Hexagonal Er2CoAl3 from first principles

The starting structure is Materials Project mp-567849.

Method
VASP relaxed the atoms and the lattice in PBE, with PBE PAW potentials (Al, Co, Er_3), a 520 eV cutoff, Gaussian smearing of 0.1 eV and 6×6×3 k-points along the computed cell's own vectors. The spins are collinear and spin–orbit coupling is left out, so no moment has an orbital part. An atom's moment is the part within a sphere round it, so the atoms' moments needn't add up to the cell's.

Computing times, on virtual CPUs of a shared Intel Xeon server
Method | k-points | Work | Runs | Total CPU time
PBE (VASP) | 6×6×3 | 1 cell of 12 atoms, relaxed | 8 | 9.3 h
A total includes any relaxation, mostly from another method's geometry, and further runs for band edges, spin states, other properties or references, whose cells and meshes can differ.

The 4f electrons of Er are frozen in the core, as in Er³⁺, so no computed moment includes theirs. By Hund's rules the free ion has 9 μB, from spin and orbit together, and a crystal's field can lower that. The PBE formation energy is against the pure elements, each relaxed by the same method, and has no fitted corrections. In a test on known compounds, such values lay typically 0.05 eV per atom from measured enthalpies, and over 0.18 in one case of ten. It doesn't show whether the crystal is stable against other compounds.

Results
Property | Method and value
Net spin moment of the 12-atom cell, without the 4f electrons of Er | PBE gives 0.31 μB
Formation energy | PBE gives −0.491 eV/atom
Volume | PBE gives 18.41 Å³ per atom

In PBE the state given has parallel spins, and no gap or one of under 0.1 eV. Its spins started with sizes of 2.5 μB on Co. The crystal was first relaxed from a start with parallel spins, and two other patterns of signs were then tried at that geometry. Both ended with much the same moments as the first. An order that wasn't tried may lie lower. The relaxation kept the symmetry of the atoms and their starting spins. Any distortions of under 0.02 Å were then averaged out.

Structure
The crystal is hexagonal, P63/mmc (No. 194), with a = 5.472 Å, c = 8.518 Å. These and the sites are of the conventional cell, and the computed one has 12 atoms.

Element | Site | Position | Spin moment in PBE, without the 4f electrons of Er (μB)
Al | 6h | 0.3240, 0.1620, 1/4 | 0.00
Co | 2a | 0, 0, 0 | 0.11
Er | 4f | 1/3, 2/3, 0.0554 | 0.02